Relaxed structures: CoPt2Ni4

The outermost plane of Pt on both faces of a (100) film of CoPt2Ni4 was replaced by Fe, Pd or Au. The film has 14 atoms in its cell. They relaxed, at the in-plane lattice that an earlier step gave it.

A (100) film of CoPt2Ni4, about 8 Å thick (on the ordered crystal's own axes), spin-polarized, relaxed in PBEsol:
14
Lattice="2.6144 0 0 0 7.5738 0 0 0 20.8302" pbc="T T F"
Pt 1.307 0.988 6.593
Ni 0 3.087 7.217
Ni 1.307 5.07 7.767
Co 0 7.174 8.241
Ni 1.307 1.87 8.894
Ni 0 3.843 9.542
Pt 1.307 5.934 10.123
Pt 0 0.63 10.707
Ni 1.307 2.721 11.289
Ni 0 4.694 11.936
Co 1.307 6.964 12.589
Ni 0 1.494 13.063
Ni 1.307 3.477 13.613
Pt 0 5.576 14.237

A (100) film of CoPt2Ni4, about 8 Å thick (on the ordered crystal's own axes), spin-polarized, relaxed in r2SCAN:
14
Lattice="2.6144 0 0 0 7.5738 0 0 0 20.8302" pbc="T T F"
Pt 1.307 0.949 6.544
Ni 0 3.061 7.156
Ni 1.307 5.008 7.744
Co 0 7.11 8.173
Ni 1.307 1.86 8.857
Ni 0 3.838 9.533
Pt 1.307 5.927 10.136
Pt 0 0.636 10.694
Ni 1.307 2.726 11.297
Ni 0 4.704 11.973
Co 1.307 7.028 12.658
Ni 0 1.556 13.086
Ni 1.307 3.502 13.675
Pt 0 5.615 14.286

A (100) film of CoPt2Ni4, about 8 Å thick (on the ordered crystal's own axes), with Fe for the outermost Pt, spin-polarized, relaxed in PBEsol:
14
Lattice="2.6144 0 0 0 7.5738 0 0 0 20.6455" pbc="T T F"
Fe 1.307 0.966 6.663
Ni 0 2.977 7.145
Ni 1.307 5.058 7.644
Co 0 7.213 8.116
Ni 1.307 1.815 8.805
Ni 0 3.825 9.417
Pt 1.307 5.935 9.993
Pt 0 0.629 10.653
Ni 1.307 2.738 11.228
Ni 0 4.749 11.84
Co 1.307 6.924 12.529
Ni 0 1.505 13.002
Ni 1.307 3.587 13.501
Fe 0 5.598 13.983

A (100) film of CoPt2Ni4, about 8 Å thick (on the ordered crystal's own axes), with Fe for the outermost Pt, spin-polarized, relaxed in r2SCAN:
14
Lattice="2.6144 0 0 0 7.5738 0 0 0 20.6455" pbc="T T F"
Fe 1.307 0.952 6.634
Ni 0 2.977 7.113
Ni 1.307 5.051 7.613
Co 0 7.186 8.081
Ni 1.307 1.821 8.787
Ni 0 3.812 9.414
Pt 1.307 5.917 9.989
Pt 0 0.647 10.657
Ni 1.307 2.751 11.232
Ni 0 4.743 11.859
Co 1.307 6.952 12.565
Ni 0 1.513 13.033
Ni 1.307 3.587 13.533
Fe 0 5.612 14.012

A (100) film of CoPt2Ni4, about 8 Å thick (on the ordered crystal's own axes), with Pd for the outermost Pt, spin-polarized, relaxed in PBEsol:
14
Lattice="2.6144 0 0 0 7.5738 0 0 0 20.6455" pbc="T T F"
Pd 1.307 0.979 6.469
Ni 0 3.111 7.149
Ni 1.307 5.093 7.672
Co 0 7.194 8.178
Ni 1.307 1.85 8.777
Ni 0 3.839 9.449
Pt 1.307 5.93 10.035
Pt 0 0.634 10.61
Ni 1.307 2.725 11.196
Ni 0 4.714 11.869
Co 1.307 6.944 12.467
Ni 0 1.471 12.973
Ni 1.307 3.453 13.497
Pd 0 5.585 14.176

A (100) film of CoPt2Ni4, about 8 Å thick (on the ordered crystal's own axes), with Pd for the outermost Pt, spin-polarized, relaxed in r2SCAN:
14
Lattice="2.6144 0 0 0 7.5738 0 0 0 20.6455" pbc="T T F"
Pd 1.307 0.952 6.413
Ni 0 3.081 7.086
Ni 1.307 5.028 7.651
Co 0 7.135 8.102
Ni 1.307 1.846 8.741
Ni 0 3.835 9.444
Pt 1.307 5.925 10.051
Pt 0 0.639 10.594
Ni 1.307 2.728 11.201
Ni 0 4.718 11.904
Co 1.307 7.003 12.544
Ni 0 1.536 12.994
Ni 1.307 3.482 13.56
Pd 0 5.611 14.232

A (100) film of CoPt2Ni4, about 8 Å thick (on the ordered crystal's own axes), with Au for the outermost Pt, spin-polarized, relaxed in PBEsol:
14
Lattice="2.6144 0 0 0 7.5738 0 0 0 20.6455" pbc="T T F"
Au 1.307 0.948 6.353
Ni 0 3.109 7.142
Ni 1.307 5.082 7.677
Co 0 7.167 8.19
Ni 1.307 1.855 8.782
Ni 0 3.833 9.438
Pt 1.307 5.925 10.046
Pt 0 0.639 10.6
Ni 1.307 2.731 11.208
Ni 0 4.708 11.863
Co 1.307 6.971 12.456
Ni 0 1.482 12.969
Ni 1.307 3.454 13.504
Au 0 5.616 14.292
